Trigonal Ni2SbPS6 from first principles

The starting structure is that of NiPS3 (C2/m), with half of the P replaced by Sb in one ordered arrangement.

rev-vdW-DF2: plane-wave DFT (VASP), gave the structure

Computing times, on virtual CPUs of a shared server
Method | k-points | One run
rev-vdW-DF2 (VASP) | 5×5×4 | 2.3 min on 4 CPUs
r2SCAN (VASP) | 5×5×4 | 9.6 min on 2 CPUs
HSE06 (VASP) | 3×3×3 | 16 min on 8 CPUs
One run is the wall time to compute the 10-atom cell from scratch, at fixed geometry with those k-points, plus any analysis of its bands, orbitals and charges, which differs between methods.

The formation energy's elemental references include orthorhombic P and the S8 molecule. The spins were started parallel, and another order may lie lower.

Property | rev-vdW-DF2
Formation energy (eV/atom) | −0.311
Spin moment per atom (μB) | 0.18
Volume per atom (Å³) | 18.99

It has no band gap in rev-vdW-DF2.

The crystal is trigonal, P31m (No. 157), with a = 5.934 Å, c = 6.227 Å. Its sites are P 1a (0, 0, 0.882); S 3c (0, 0.6742, 0.754), 3c (0, 0.4273, 0.199); Ni 2b (1/3, 2/3, 0.974); Sb 1a (0, 0, 0.312). Ni has 6 S at 2.26 to 2.43 Å; Sb has 1 P at 2.68 and 3 S at 2.63 Å.